Relaxed structures: Cs2PoI6

In Cs2PoI6, every Po atom was replaced by Ti, Se, Sn or Te. Each began in the structure of Cs2PoI6, and the atoms and the lattice relaxed within its symmetry.

Cs2PoI6 (Fm-3m), relaxed in N12 (VASP):
{"group": "Fm-3m", "cell": {"a": 12.056}, "sites": [["Cs", "8c", 0.25, 0.25, 0.25], ["I", "24e", 0, 0, 0.2484], ["Po", "4a", 0, 0, 0]]}

Cs2PoI6 (Fm-3m), relaxed in r2SCAN+D3(BJ)-ATM (our DFT code):
{"group": "Fm-3m", "cell": {"a": 11.872}, "sites": [["Cs", "8c", 0.25, 0.25, 0.25], ["I", "24e", 0, 0, 0.2529], ["Po", "4a", 0, 0, 0]]}

Cs2TiI6 (Fm-3m), relaxed in r2SCAN (our DFT code):
{"group": "Fm-3m", "cell": {"a": 11.64}, "sites": [["Cs", "8c", 0.25, 0.25, 0.25], ["I", "24e", 0, 0, 0.2379], ["Ti", "4a", 0, 0, 0]]}

Cs2TiI6 (Fm-3m), relaxed in N12 (VASP):
{"group": "Fm-3m", "cell": {"a": 11.663}, "sites": [["Cs", "8c", 0.25, 0.25, 0.25], ["I", "24e", 0, 0, 0.2348], ["Ti", "4a", 0, 0, 0]]}

Cs2TiI6 (Fm-3m), relaxed in r2SCAN+D3(BJ)-ATM (our DFT code):
{"group": "Fm-3m", "cell": {"a": 11.5}, "sites": [["Cs", "8c", 0.25, 0.25, 0.25], ["I", "24e", 0, 0, 0.2403], ["Ti", "4a", 0, 0, 0]]}

Cs2TiI6 (Fm-3m), relaxed in optB88-vdW (CP2K):
{"group": "Fm-3m", "cell": {"a": 11.517}, "sites": [["Cs", "8c", 0.25, 0.25, 0.25], ["I", "24e", 0, 0, 0.2419], ["Ti", "4a", 0, 0, 0]]}

Cs2SeI6 (Fm-3m), relaxed in PBEsol (our DFT code):
{"group": "Fm-3m", "cell": {"a": 11.363}, "sites": [["Cs", "8c", 0.25, 0.25, 0.25], ["I", "24e", 0, 0, 0.2467], ["Se", "4a", 0, 0, 0]]}

Cs2SeI6 (Fm-3m), relaxed in N12 (VASP):
{"group": "Fm-3m", "cell": {"a": 11.685}, "sites": [["Cs", "8c", 0.25, 0.25, 0.25], ["I", "24e", 0, 0, 0.24], ["Se", "4a", 0, 0, 0]]}

Cs2SeI6 (Fm-3m), relaxed in r2SCAN+D3(BJ)-ATM (our DFT code):
{"group": "Fm-3m", "cell": {"a": 11.544}, "sites": [["Cs", "8c", 0.25, 0.25, 0.25], ["I", "24e", 0, 0, 0.2449], ["Se", "4a", 0, 0, 0]]}

Cs2SeI6 (Fm-3m), relaxed in optB88-vdW (CP2K):
{"group": "Fm-3m", "cell": {"a": 11.604}, "sites": [["Cs", "8c", 0.25, 0.25, 0.25], ["I", "24e", 0, 0, 0.2485], ["Se", "4a", 0, 0, 0]]}

Cs2SnI6 (Fm-3m), relaxed in N12 (VASP):
{"group": "Fm-3m", "cell": {"a": 11.9}, "sites": [["Cs", "8c", 0.25, 0.25, 0.25], ["I", "24e", 0, 0, 0.241], ["Sn", "4a", 0, 0, 0]]}

Cs2SnI6 (Fm-3m), relaxed in r2SCAN+D3(BJ)-ATM (our DFT code):
{"group": "Fm-3m", "cell": {"a": 11.705}, "sites": [["Cs", "8c", 0.25, 0.25, 0.25], ["I", "24e", 0, 0, 0.2459], ["Sn", "4a", 0, 0, 0]]}

Cs2TeI6 (Fm-3m), relaxed in N12 (VASP):
{"group": "Fm-3m", "cell": {"a": 11.93}, "sites": [["Cs", "8c", 0.25, 0.25, 0.25], ["I", "24e", 0, 0, 0.2457], ["Te", "4a", 0, 0, 0]]}

Cs2TeI6 (Fm-3m), relaxed in r2SCAN+D3(BJ)-ATM (our DFT code):
{"group": "Fm-3m", "cell": {"a": 11.767}, "sites": [["Cs", "8c", 0.25, 0.25, 0.25], ["I", "24e", 0, 0, 0.2507], ["Te", "4a", 0, 0, 0]]}
